Relaxed structures: Ta3Nb4N7

Biaxial strain was applied to Ta3Nb4N7 in the (001) plane. Positive strain is tensile. The atoms and the rest of the lattice relaxed, so that the only stress is the imposed one.

Ta3Nb4N7 (I4/mmm), relaxed in PBE (VASP):
{"group": "I4/mmm", "cell": {"a": 3.109, "c": 31.332}, "sites": [["N", "2b", 0, 0, 0.5], ["N", "4e", 0, 0, 0.0727], ["N", "4e", 0, 0, 0.2183], ["N", "4e", 0, 0, 0.3621], ["Nb", "4e", 0, 0, 0.1473], ["Nb", "4e", 0, 0, 0.29], ["Ta", "2a", 0, 0, 0], ["Ta", "4e", 0, 0, 0.431]]}

Ta3Nb4N7 (I4/mmm), -1% biaxial strain in the (001) plane, relaxed in PBE (VASP):
{"group": "I4/mmm", "cell": {"a": 3.078, "c": 31.576}, "sites": [["N", "2b", 0, 0, 0.5], ["N", "4e", 0, 0, 0.0728], ["N", "4e", 0, 0, 0.2185], ["N", "4e", 0, 0, 0.362], ["Nb", "4e", 0, 0, 0.148], ["Nb", "4e", 0, 0, 0.29], ["Ta", "2a", 0, 0, 0], ["Ta", "4e", 0, 0, 0.4308]]}

Ta3Nb4N7 (I4/mmm), -2% biaxial strain in the (001) plane, relaxed in PBE (VASP):
{"group": "I4/mmm", "cell": {"a": 3.047, "c": 31.796}, "sites": [["N", "2b", 0, 0, 0.5], ["N", "4e", 0, 0, 0.0729], ["N", "4e", 0, 0, 0.2187], ["N", "4e", 0, 0, 0.3622], ["Nb", "4e", 0, 0, 0.1486], ["Nb", "4e", 0, 0, 0.29], ["Ta", "2a", 0, 0, 0], ["Ta", "4e", 0, 0, 0.431]]}

Ta3Nb4N7 (I4/mmm), -3% biaxial strain in the (001) plane, relaxed in PBE (VASP):
{"group": "I4/mmm", "cell": {"a": 3.016, "c": 32.264}, "sites": [["N", "2b", 0, 0, 0.5], ["N", "4e", 0, 0, 0.0731], ["N", "4e", 0, 0, 0.2195], ["N", "4e", 0, 0, 0.3636], ["Nb", "4e", 0, 0, 0.1497], ["Nb", "4e", 0, 0, 0.2896], ["Ta", "2a", 0, 0, 0], ["Ta", "4e", 0, 0, 0.4318]]}

Ta3Nb4N7 (I4/mmm), -3% biaxial strain in the (001) plane, other dimensions held, relaxed in PBE (VASP):
{"group": "I4/mmm", "cell": {"a": 3.016, "c": 31.332}, "sites": [["N", "2b", 0, 0, 0.5], ["N", "4e", 0, 0, 0.0732], ["N", "4e", 0, 0, 0.2188], ["N", "4e", 0, 0, 0.362], ["Nb", "4e", 0, 0, 0.1481], ["Nb", "4e", 0, 0, 0.29], ["Ta", "2a", 0, 0, 0], ["Ta", "4e", 0, 0, 0.4308]]}
